Relaxed structures: H4GeNCl3

In H4GeNCl3, every Cl atom was replaced by Br or I. Each began in the structure of H4GeNCl3, and the atoms and the lattice relaxed within its symmetry.

H4GeNCl3 (R3), relaxed in HSE06+D3 (VASP):
{"group": "R3", "cell": {"a": 7.111, "c": 11.318}, "sites": [["Cl", "9b", 0.1156, 0.3494, 0.2446], ["Ge", "3a", 0, 0, 0.4685], ["H", "3a", 0, 0, 0.0901], ["H", "9b", 0.1427, 0.0123, 0.97], ["N", "3a", 0, 0, 0.9997]]}

H4GeNCl3 (R3), relaxed in r2SCAN+D3(BJ) (VASP):
{"group": "R3", "cell": {"a": 7.067, "c": 10.896}, "sites": [["Cl", "9b", 0.1248, 0.3445, 0.2489], ["Ge", "3a", 0, 0, 0.4675], ["H", "3a", 0, 0, 0.0912], ["H", "9b", 0.1425, 0.0091, 0.9665], ["N", "3a", 0, 0, 0.9971]]}

H4GeNCl3 (R3), relaxed in LDA (GPAW) (doubtful: it relaxed to a cell whose proportions differ from the given one's by over 8%):
{"group": "R3", "cell": {"a": 6.952, "c": 9.68}, "sites": [["Cl", "9b", 0.131, 0.335, 0.2653], ["Ge", "3a", 0, 0, 0.4586], ["H", "3a", 0, 0, 0.0958], ["H", "9b", 0.1448, 0.0029, 0.9545], ["N", "3a", 0, 0, 0.9881]]}

H4GeNCl3 (R3), relaxed in r2SCAN+rVV10 (VASP):
{"group": "R3", "cell": {"a": 7.083, "c": 10.711}, "sites": [["Cl", "9b", 0.128, 0.344, 0.251], ["Ge", "3a", 0, 0, 0.4663], ["H", "3a", 0, 0, 0.0918], ["H", "9b", 0.142, 0.0082, 0.965], ["N", "3a", 0, 0, 0.996]]}

H4GeNBr3 (R3), relaxed in rev-vdW-DF2 (VASP) (doubtful: it relaxed to a cell whose proportions differ from the given one's by over 8%):
{"group": "R3", "cell": {"a": 7.561, "c": 10.417}, "sites": [["Br", "9b", 0.1326, 0.3343, 0.268], ["Ge", "3a", 0, 0, 0.4696], ["H", "3a", 0, 0, 0.0844], ["H", "9b", 0.1318, 0.0023, 0.9531], ["N", "3a", 0, 0, 0.9848]]}

H4GeNBr3 (R3), relaxed in r2SCAN+D3(BJ) (VASP) (doubtful: two programs disagree under rev-vdW-DF2):
{"group": "R3", "cell": {"a": 7.486, "c": 11.125}, "sites": [["Br", "9b", 0.1241, 0.3382, 0.2538], ["Ge", "3a", 0, 0, 0.4702], ["H", "3a", 0, 0, 0.0858], ["H", "9b", 0.1333, 0.0058, 0.9638], ["N", "3a", 0, 0, 0.9935]]}

H4GeNBr3 (R3), relaxed in LDA (GPAW) (doubtful: it relaxed to a cell whose proportions differ from the given one's by over 8%):
{"group": "R3", "cell": {"a": 7.343, "c": 9.929}, "sites": [["Br", "9b", 0.0023, 0.467, 0.9364], ["Ge", "3a", 0, 0, 0.4568], ["H", "3a", 0, 0, 0.091], ["H", "9b", 0.1365, 0.0017, 0.9531], ["N", "3a", 0, 0, 0.9859]]}

H4GeNI3 (R3), unstable to distortion according to a learned potential, relaxed in rev-vdW-DF2 (VASP) (doubtful: it relaxed to a cell whose proportions differ from the given one's by over 8%):
{"group": "R3", "cell": {"a": 8.125, "c": 10.895}, "sites": [["Ge", "3a", 0, 0, 0.4713], ["H", "3a", 0, 0, 0.0775], ["H", "9b", 0.1222, 0.0013, 0.9518], ["I", "9b", 0.003, 0.4711, 0.9386], ["N", "3a", 0, 0, 0.9822]]}

H4GeNI3 (R3), unstable to distortion according to a learned potential, relaxed in r2SCAN+D3(BJ) (VASP) (doubtful: it relaxed to a cell whose proportions differ from the given one's by over 8%):
{"group": "R3", "cell": {"a": 8.115, "c": 10.978}, "sites": [["Ge", "3a", 0, 0, 0.4742], ["H", "3a", 0, 0, 0.077], ["H", "9b", 0.121, 0.0013, 0.9535], ["I", "9b", 0.0008, 0.4742, 0.9357], ["N", "3a", 0, 0, 0.9834]]}

H4GeNI3 (R3), unstable to distortion according to a learned potential, relaxed in LDA (GPAW) (doubtful: it relaxed to a cell whose proportions differ from the given one's by over 8%):
{"group": "R3", "cell": {"a": 7.886, "c": 10.594}, "sites": [["Ge", "3a", 0, 0, 0.4583], ["H", "3a", 0, 0, 0.0849], ["H", "9b", 0.1269, 0.0013, 0.9554], ["I", "9b", 0.0045, 0.4664, 0.9355], ["N", "3a", 0, 0, 0.9863]]}

H4GeNI3 (R3), unstable to distortion according to a learned potential, relaxed in r2SCAN+rVV10 (VASP) (doubtful: it relaxed to a cell whose proportions differ from the given one's by over 8%):
{"group": "R3", "cell": {"a": 8.14, "c": 10.772}, "sites": [["Ge", "3a", 0, 0, 0.474], ["H", "3a", 0, 0, 0.0766], ["H", "9b", 0.1205, 0.0011, 0.9505], ["I", "9b", 0.0012, 0.4807, 0.9397], ["N", "3a", 0, 0, 0.9811]]}

H4GeNBr3 (R3), held on the lattice of H4GeNCl3, relaxed in HSE06+D3 (VASP):
{"group": "R3", "cell": {"a": 7.11, "c": 11.269}, "sites": [["Br", "9b", 0.0023, 0.4629, 0.9214], ["Ge", "3a", 0, 0, 0.4671], ["H", "3a", 0, 0, 0.0846], ["H", "9b", 0.1395, 0.0048, 0.9642], ["N", "3a", 0, 0, 0.9937]]}

H4GeNBr3 (R3), held on the lattice of H4GeNCl3, relaxed in rev-vdW-DF2 (VASP) (doubtful: it relaxed to a cell whose proportions differ from the given one's by over 8%):
{"group": "R3", "cell": {"a": 7.156, "c": 10.319}, "sites": [["Br", "9b", 0.0037, 0.4795, 0.9395], ["Ge", "3a", 0, 0, 0.4627], ["H", "3a", 0, 0, 0.0837], ["H", "9b", 0.1384, 0.0005, 0.9514], ["N", "3a", 0, 0, 0.9832]]}

H4GeNBr3 (R3), held on the lattice of H4GeNCl3, relaxed in r2SCAN+D3(BJ) (VASP):
{"group": "R3", "cell": {"a": 7.067, "c": 10.897}, "sites": [["Br", "9b", 0.0037, 0.4758, 0.9273], ["Ge", "3a", 0, 0, 0.4669], ["H", "3a", 0, 0, 0.0842], ["H", "9b", 0.1392, 0.0018, 0.9597], ["N", "3a", 0, 0, 0.9899]]}

H4GeNBr3 (R3), held on the lattice of H4GeNCl3, relaxed in LDA (GPAW) (doubtful: it relaxed to a cell whose proportions differ from the given one's by over 8%):
{"group": "R3", "cell": {"a": 6.951, "c": 9.681}, "sites": [["Br", "9b", 0.0008, 0.4812, 0.9447], ["Ge", "3a", 0, 0, 0.4483], ["H", "3a", 0, 0, 0.0903], ["H", "9b", 0.1445, 0.0023, 0.949], ["N", "3a", 0, 0, 0.9825]]}
